Mg2La2Sb2As (I4/mmm)

Mg2La2Sb2As was built from Mg2La2Sb2N (I4/mmm) by replacing N by As.

r2SCAN: meta-GGA DFT (our DFT code), gave the structure
PBEsol: plane-wave DFT (our DFT code), relaxed for itself
MACE-MPA-0: machine-learned potential, relaxed for itself

Computing times, on virtual CPUs of a shared AMD EPYC server
Method | k-points | One run
r2SCAN (our DFT code) | 9×9×9 | 86 s on 1 CPU
PBEsol (our DFT code) | 9×9×9 | 54 s on 1 CPU
r2SCAN-L (VASP) | 9×9×9 | not given
r2SCAN+D3(BJ)-ATM (our DFT code) | 9×9×9 | 70 s on 1 CPU
HSE06 (our DFT code) | 7×7×7 | 1.9 min on 8 CPUs
MACE-MPA-0 | n/a | under 1 s on 1 CPU
One run is the wall time to compute the 7-atom cell from scratch, at fixed geometry with those k-points, plus any analysis of its bands, orbitals and charges, which differs between methods.

A machine-learned potential finds that this structure, once disturbed, distorts and gains at least 93 meV per atom. The density of states is a broadened average over interpolated bands, and can be 20% or more from the value at the Fermi level itself.

The crystal is tetragonal (I4/mmm). Its primitive cell in POSCAR format:
Mg2La2Sb2As
1.0
0 -4.8456 0
-4.8456 0 0
2.4228 -2.4228 -8.6391
As Mg Sb La
1 2 2 2
Direct
0 0 0
0.5 0 0
0 0.5 0
0.3621 0.6379 0.2758
0.6379 0.3621 0.7242
0.1704 0.8296 0.6592
0.8296 0.1704 0.3408

Property | Method and value
Formation energy (eV/atom) | r2SCAN gives −0.981, PBEsol gives −0.796, MACE-MPA-0 gives −0.810
Volume per atom (Å³) | r2SCAN gives 28.98, PBEsol gives 28.07, MACE-MPA-0 gives 29.10
Bulk modulus (GPa) | r2SCAN gives 54, PBEsol gives 54, MACE-MPA-0 gives 52
Density of states at E_F (states/eV per atom) | r2SCAN gives 0.37, PBEsol gives 0.39
Shear modulus (GPa) | r2SCAN gives 34, PBEsol gives 32, MACE-MPA-0 gives 28
Debye temperature from elasticity (K) | r2SCAN gives 271, PBEsol gives 265, MACE-MPA-0 gives 248

It has no band gap in r2SCAN. It has none in HSE06 either.

At 0 K, PBEsol finds it unstable, with imaginary vibration at the zone centre (down to 95i cm⁻¹).